Relaxed structures: Ti2TaNbC4

One point defect at a time was put into Ti2TaNbC4: Ti vacancy; Ta-on-Ti antisite; Nb-on-Ta antisite. The perfect cell has 32 atoms. Its lattice was held, and the atoms relaxed.

Ti2TaNbC4 (Pmmm), relaxed in PBEsol:
{"group": "Pmmm", "cell": {"a": 3.097, "b": 4.37, "c": 6.196}, "sites": [["C", "1b", 0.5, 0, 0], ["C", "1d", 0.5, 0, 0.5], ["C", "2r", 0, 0.5, 0.2483], ["Nb", "1h", 0.5, 0.5, 0.5], ["Ta", "1f", 0.5, 0.5, 0], ["Ti", "2q", 0, 0, 0.2509]]}

A neutral Ti vacancy in Ti2TaNbC4 (Pmmm), 32-atom cell, relaxed in r2SCAN:
{"group": "Fmm2", "cell": {"a": 8.798, "b": 12.471, "c": 12.478}, "sites": [["C", "8b", 0.25, 0.25, 0.124], ["C", "8b", 0.25, 0.25, 0.376], ["C", "8c", 0, 0.1247, 0.7503], ["C", "8c", 0, 0.1247, 0.9997], ["C", "8c", 0, 0.1301, 0.5051], ["C", "8c", 0, 0.1301, 0.2449], ["C", "8d", 0.2419, 0, 0.8758], ["C", "8d", 0.25, 0, 0.1241], ["Nb", "16e", 0.2466, 0.1236, 0.2514], ["Ta", "16e", 0.2468, 0.1237, 0.4987], ["Ti", "4a", 0, 0, 0.127], ["Ti", "4a", 0, 0, 0.6231], ["Ti", "4a", 0, 0, 0.8749], ["Ti", "8c", 0, 0.248, 0.3749], ["Ti", "8c", 0, 0.25, 0.6251]]}

A neutral Ti vacancy in Ti2TaNbC4 (Pmmm), 32-atom cell, relaxed in PBEsol:
{"group": "Fmm2", "cell": {"a": 8.741, "b": 12.386, "c": 12.391}, "sites": [["C", "8b", 0.25, 0.25, 0.1243], ["C", "8b", 0.25, 0.25, 0.3757], ["C", "8c", 0, 0.1247, 0.7503], ["C", "8c", 0, 0.1247, 0.9997], ["C", "8c", 0, 0.1294, 0.2456], ["C", "8c", 0, 0.1294, 0.5044], ["C", "8d", 0.2432, 0, 0.8755], ["C", "8d", 0.2499, 0, 0.1244], ["Nb", "16e", 0.2473, 0.1239, 0.2511], ["Ta", "16e", 0.2473, 0.1239, 0.4989], ["Ti", "4a", 0, 0, 0.1269], ["Ti", "4a", 0, 0, 0.6232], ["Ti", "4a", 0, 0, 0.8749], ["Ti", "8c", 0, 0.2481, 0.3749], ["Ti", "8c", 0, 0.25, 0.1251]]}

A neutral Ta-on-Ti antisite in Ti2TaNbC4 (Pmmm), 32-atom cell, relaxed in r2SCAN:
{"group": "Fmm2", "cell": {"a": 8.798, "b": 12.471, "c": 12.478}, "sites": [["C", "8b", 0.25, 0.25, 0.1237], ["C", "8b", 0.25, 0.25, 0.3763], ["C", "8c", 0, 0.1252, 0.0002], ["C", "8c", 0, 0.1252, 0.7499], ["C", "8c", 0, 0.1254, 0.5004], ["C", "8c", 0, 0.1255, 0.2495], ["C", "8d", 0.2481, 0, 0.8763], ["C", "8d", 0.25, 0, 0.6237], ["Nb", "16e", 0.2487, 0.1254, 0.7496], ["Ta", "4a", 0, 0, 0.3741], ["Ta", "16e", 0.2487, 0.1255, 0.0005], ["Ti", "4a", 0, 0, 0.125], ["Ti", "4a", 0, 0, 0.6261], ["Ti", "4a", 0, 0, 0.8744], ["Ti", "8c", 0, 0.2495, 0.8744], ["Ti", "8c", 0, 0.25, 0.1258]]}

A neutral Ta-on-Ti antisite in Ti2TaNbC4 (Pmmm), 32-atom cell, relaxed in PBEsol:
{"group": "Fmm2", "cell": {"a": 8.741, "b": 12.386, "c": 12.391}, "sites": [["C", "8b", 0.25, 0.25, 0.1241], ["C", "8b", 0.25, 0.25, 0.3759], ["C", "8c", 0, 0.1251, 0.7499], ["C", "8c", 0, 0.1251, 0.0001], ["C", "8c", 0, 0.1257, 0.5007], ["C", "8c", 0, 0.1258, 0.2492], ["C", "8d", 0.2477, 0, 0.876], ["C", "8d", 0.25, 0, 0.624], ["Nb", "16e", 0.2488, 0.1254, 0.7496], ["Ta", "4a", 0, 0, 0.3742], ["Ta", "16e", 0.2488, 0.1254, 0.0004], ["Ti", "4a", 0, 0, 0.125], ["Ti", "4a", 0, 0, 0.626], ["Ti", "4a", 0, 0, 0.8744], ["Ti", "8c", 0, 0.2495, 0.8744], ["Ti", "8c", 0, 0.25, 0.1257]]}

A neutral Nb-on-Ta antisite in Ti2TaNbC4 (Pmmm), 32-atom cell, relaxed in r2SCAN:
{"group": "Fmmm", "cell": {"a": 8.798, "b": 12.471, "c": 12.478}, "sites": [["C", "8d", 0.25, 0, 0.25], ["C", "8e", 0.25, 0.25, 0], ["C", "8f", 0.25, 0.25, 0.25], ["C", "8g", 0.2488, 0, 0.5], ["C", "16m", 0, 0.125, 0.3762], ["C", "16m", 0, 0.1257, 0.1244], ["Nb", "4a", 0, 0, 0], ["Nb", "8c", 0, 0.25, 0.25], ["Nb", "8i", 0, 0, 0.2494], ["Ta", "4b", 0, 0, 0.5], ["Ta", "8h", 0, 0.2496, 0], ["Ti", "32p", 0.2499, 0.1249, 0.1253]]}

A neutral Nb-on-Ta antisite in Ti2TaNbC4 (Pmmm), 32-atom cell, relaxed in PBEsol:
{"group": "Fmmm", "cell": {"a": 8.741, "b": 12.386, "c": 12.391}, "sites": [["C", "8d", 0.25, 0, 0.25], ["C", "8e", 0.25, 0.25, 0], ["C", "8f", 0.25, 0.25, 0.25], ["C", "8g", 0.2491, 0, 0.5], ["C", "16m", 0, 0.125, 0.3759], ["C", "16m", 0, 0.1255, 0.1246], ["Nb", "4a", 0, 0, 0], ["Nb", "8c", 0, 0.25, 0.25], ["Nb", "8i", 0, 0, 0.2496], ["Ta", "4b", 0, 0, 0.5], ["Ta", "8h", 0, 0.2496, 0], ["Ti", "32p", 0.2499, 0.1249, 0.1253]]}
